Relaxed structures: SnGaF5

In SnGaF5, every Sn atom was replaced by Ge or Pb. Each began in the structure of SnGaF5, and the atoms and the lattice relaxed within its symmetry.

SnGaF5 (C2/c), relaxed in PBEsol (VASP):
{"group": "C2/c", "cell": {"a": 8.468, "b": 6.838, "c": 7.6, "beta": 109.3}, "sites": [["F", "4e", 0, 0.0664, 0.25], ["F", "8f", 0.0452, 0.2717, 0.5705], ["F", "8f", 0.2273, 0.0532, 0.0738], ["Ga", "4a", 0, 0, 0], ["Sn", "4e", 0, 0.4922, 0.25]]}

SnGaF5 (C2/c), relaxed in SOGGA (VASP):
{"group": "C2/c", "cell": {"a": 8.313, "b": 6.886, "c": 7.544, "beta": 108.04}, "sites": [["F", "4e", 0, 0.07, 0.25], ["F", "8f", 0.0508, 0.2676, 0.5751], ["F", "8f", 0.2289, 0.057, 0.0662], ["Ga", "4a", 0, 0, 0], ["Sn", "4e", 0, 0.4978, 0.25]]}

PbGaF5 (C2/c), relaxed in SOGGA (VASP):
{"group": "C2/c", "cell": {"a": 9.283, "b": 6.786, "c": 7.799, "beta": 114.76}, "sites": [["F", "4e", 0, 0.0608, 0.25], ["F", "8f", 0.0031, 0.2792, 0.9658], ["F", "8f", 0.2184, 0.0047, 0.6096], ["Ga", "4a", 0, 0, 0], ["Pb", "4e", 0, 0.4559, 0.25]]}

GeGaF5 (C2/c), held on the lattice of SnGaF5, relaxed in PBEsol (VASP):
{"group": "C2/c", "cell": {"a": 8.427, "b": 6.851, "c": 7.588, "beta": 108.95}, "sites": [["F", "4e", 0, 0.0714, 0.25], ["F", "8f", 0.0334, 0.2746, 0.5802], ["F", "8f", 0.2311, 0.0387, 0.0807], ["Ga", "4a", 0, 0, 0], ["Ge", "4e", 0, 0.4743, 0.75]]}
